Relaxed structures: NaLaC2O6

In NaLaC2O6, one C atom in 8 (site 1 of 2) was replaced by B, Si or Ge. All runs used one cell of 40 atoms, in which the atoms and the lattice relaxed.

NaLaC2O6 (Pmc21), relaxed in r2SCAN:
{"group": "Pmc2_1", "cell": {"a": 5.171, "b": 6.438, "c": 7.19}, "sites": [["C", "2a", 0, 0.4673, 0.9696], ["C", "2b", 0.5, 0.0863, 0.7168], ["La", "2b", 0.5, 0.3651, 0.2992], ["Na", "2a", 0, 0.0228, 0.0008], ["O", "2a", 0, 0.3559, 0.3871], ["O", "2b", 0.5, 0.2674, 0.6392], ["O", "4c", 0.2174, 0.3787, 0.0055], ["O", "4c", 0.2879, 0.0081, 0.2534]]}

NaLaC2O6 (Pmc21), relaxed in PBEsol:
{"group": "Pmc2_1", "cell": {"a": 5.154, "b": 6.416, "c": 7.162}, "sites": [["C", "2a", 0, 0.4682, 0.9694], ["C", "2b", 0.5, 0.0848, 0.7167], ["La", "2b", 0.5, 0.3659, 0.2994], ["Na", "2a", 0, 0.0214, 0.0017], ["O", "2a", 0, 0.3554, 0.3841], ["O", "2b", 0.5, 0.267, 0.6383], ["O", "4c", 0.2191, 0.3799, 0.0066], ["O", "4c", 0.287, 0.0105, 0.2538]]}

NaLaC2O6 (Pmc21), relaxed in HSE06:
{"group": "Pmc2_1", "cell": {"a": 5.171, "b": 6.46, "c": 7.223}, "sites": [["C", "2a", 0, 0.4706, 0.9717], ["C", "2b", 0.5, 0.0843, 0.7148], ["La", "2b", 0.5, 0.3648, 0.3002], ["Na", "2a", 0, 0.0249, 0.999], ["O", "2a", 0, 0.3558, 0.3875], ["O", "2b", 0.5, 0.2642, 0.6387], ["O", "4c", 0.2167, 0.3836, 0.0083], ["O", "4c", 0.2893, 0.01, 0.251]]}

B substituting for C (site 1 of 2) in NaLaC2O6 (Pmc21), 1 in 8, spin-polarized, relaxed in r2SCAN:
40
Lattice="-5.1413 6.5047 -0.0016 -5.1413 -6.5047 0.0016 5.1413 -0.0017 7.2195" pbc="T T T"
O -6.262 -4.026 0.007
O -4.021 -4.026 0.007
Na -5.141 0.241 0.014
O -6.352 2.477 0.112
O -3.931 2.477 0.112
O -7.694 -1.719 1.011
O -2.589 -1.719 1.011
C -7.701 -0.561 1.571
C -2.582 -0.561 1.571
O -8.799 0.049 1.815
O -1.484 0.049 1.815
O -6.61 0.037 1.86
O -3.672 0.037 1.86
La -2.546 -4.104 2.113
La -2.596 2.401 2.112
O 0 2.331 2.75
O -5.141 2.257 2.898
C -5.141 -3.04 3.348
C 0 -3.081 3.436
O -4.018 -2.467 3.611
Na -5.141 -0.187 3.625
Na 0 -0.223 3.601
O -1.123 4.038 3.609
O -1.125 -2.494 3.661
O -4.017 4.011 3.659
O -2.638 -4.776 4.609
O -2.503 1.729 4.607
C -2.543 0.571 5.167
C 2.543 0.571 5.167
O -1.472 -0.065 5.444
O 1.472 -0.065 5.444
O -3.653 -0.005 5.421
O 3.653 -0.005 5.421
La -2.683 -2.446 5.797
La -2.458 4.059 5.796
O 0 4.245 6.349
O 0 -2.296 6.415
C 0 -3.441 6.977
B 0 3.066 7.046
Na 0 -6.381 7.203

B substituting for C (site 1 of 2) in NaLaC2O6 (Pmc21), 1 in 8, spin-polarized, relaxed in PBEsol:
40
Lattice="-5.1293 6.4753 0.0007 -5.1293 -6.4753 -0.0007 5.1293 0.0009 7.1898" pbc="T T T"
O -6.254 -3.997 0.02
O -4.004 -3.997 0.02
Na -5.129 0.23 0.012
O -6.346 2.472 0.118
O -3.913 2.472 0.118
O -7.682 -1.716 1.004
O -2.577 -1.716 1.004
C -7.684 -0.552 1.563
C -2.574 -0.552 1.563
O -6.59 0.048 1.849
O -3.669 0.048 1.849
O -8.783 0.066 1.808
O -1.476 0.066 1.808
La -2.539 -4.083 2.106
La -2.59 2.393 2.107
O 0 2.31 2.728
O -5.129 2.246 2.859
C -5.129 -3.034 3.335
C 0 -3.071 3.417
O -4.001 -2.462 3.602
Na -5.129 -0.176 3.615
Na 0 -0.203 3.594
O -1.128 4.013 3.603
O -1.129 -2.488 3.653
O -4 3.987 3.653
O -2.627 -4.748 4.587
O -2.502 1.727 4.588
C -2.539 0.563 5.146
C 2.539 0.563 5.146
O -1.466 -0.077 5.421
O 1.466 -0.077 5.421
O -3.652 -0.018 5.402
O 3.652 -0.018 5.402
La -2.68 -2.433 5.773
La -2.449 4.042 5.773
O 0 4.232 6.302
O 0 -2.275 6.371
C 0 -3.413 6.951
B 0 3.06 7.017
Na 0 -6.365 7.177

Si substituting for C (site 1 of 2) in NaLaC2O6 (Pmc21), 1 in 8, relaxed in r2SCAN:
40
Lattice="-5.2671 6.4824 0.021 -5.2671 -6.4824 -0.021 5.2671 0.0236 7.1419" pbc="T T T"
O -6.384 -4 0
O -4.15 -4 0
O -6.672 2.296 0.021
O -3.862 2.296 0.021
Si -5.267 3.032 0.28
O -7.782 -1.73 1.058
O -2.752 -1.73 1.058
C -7.849 -0.562 1.609
C -2.685 -0.562 1.609
O -8.981 0.016 1.8
O -1.553 0.016 1.8
O -6.782 0.071 1.935
O -3.752 0.071 1.935
O -5.267 2.948 2.032
La -2.744 -4.144 2.074
La -2.523 2.339 2.095
O 0 2.288 2.77
C 0 -2.773 3.132
C -5.267 -3.079 3.394
O -1.13 -2.487 3.595
Na 0 -0.024 3.585
O -4.137 3.995 3.616
O -4.147 -2.52 3.672
Na -5.267 -0.327 3.665
O -1.12 3.963 3.693
O -2.605 -4.774 4.481
O -2.662 1.708 4.502
C -2.641 0.545 5.069
C 2.641 0.545 5.069
O -1.544 -0.078 5.292
O 1.544 -0.078 5.292
O -3.733 -0.049 5.378
O 3.733 -0.049 5.378
La -2.703 -2.375 5.765
La -2.564 4.107 5.786
O 0 -2.237 6.343
O 0 4.438 6.646
C 0 -3.385 6.894
Na 0 -6.285 7.098
Na 0 0.06 7.086

Ge substituting for C (site 1 of 2) in NaLaC2O6 (Pmc21), 1 in 8, relaxed in PBEsol:
40
Lattice="-5.2929 6.4759 0.0156 -5.2929 -6.4759 -0.0156 5.2929 0.0176 7.1224" pbc="T T T"
O -6.414 -3.964 0.01
O -4.172 -3.964 0.01
O -6.836 2.277 0.014
O -3.75 2.277 0.014
Ge -5.293 3.025 0.261
O -7.866 -1.728 1.041
O -2.72 -1.728 1.041
C -7.913 -0.553 1.593
C -2.673 -0.553 1.593
O -9.041 0.041 1.791
O -1.545 0.041 1.791
O -6.836 0.071 1.915
O -3.75 0.071 1.915
La -2.78 -4.136 2.087
La -2.513 2.34 2.103
O -5.293 2.753 2.175
O 0 2.284 2.748
C 0 -2.85 3.19
C -5.293 -3.075 3.386
O -1.135 -2.499 3.618
Na -5.293 -0.299 3.649
Na 0 -0.051 3.576
O -4.157 3.976 3.634
O -4.166 -2.516 3.664
O -1.126 3.96 3.68
O -2.642 -4.768 4.467
O -2.651 1.708 4.483
C -2.638 0.544 5.053
C 2.638 0.544 5.053
O -1.539 -0.082 5.287
O 1.539 -0.082 5.287
O -3.734 -0.055 5.355
O 3.734 -0.055 5.355
La -2.688 -2.359 5.735
La -2.605 4.117 5.75
O 0 -2.213 6.314
O 0 4.491 6.477
C 0 -3.359 6.882
Na 0 -6.249 7.07
Na 0 0.001 7.097
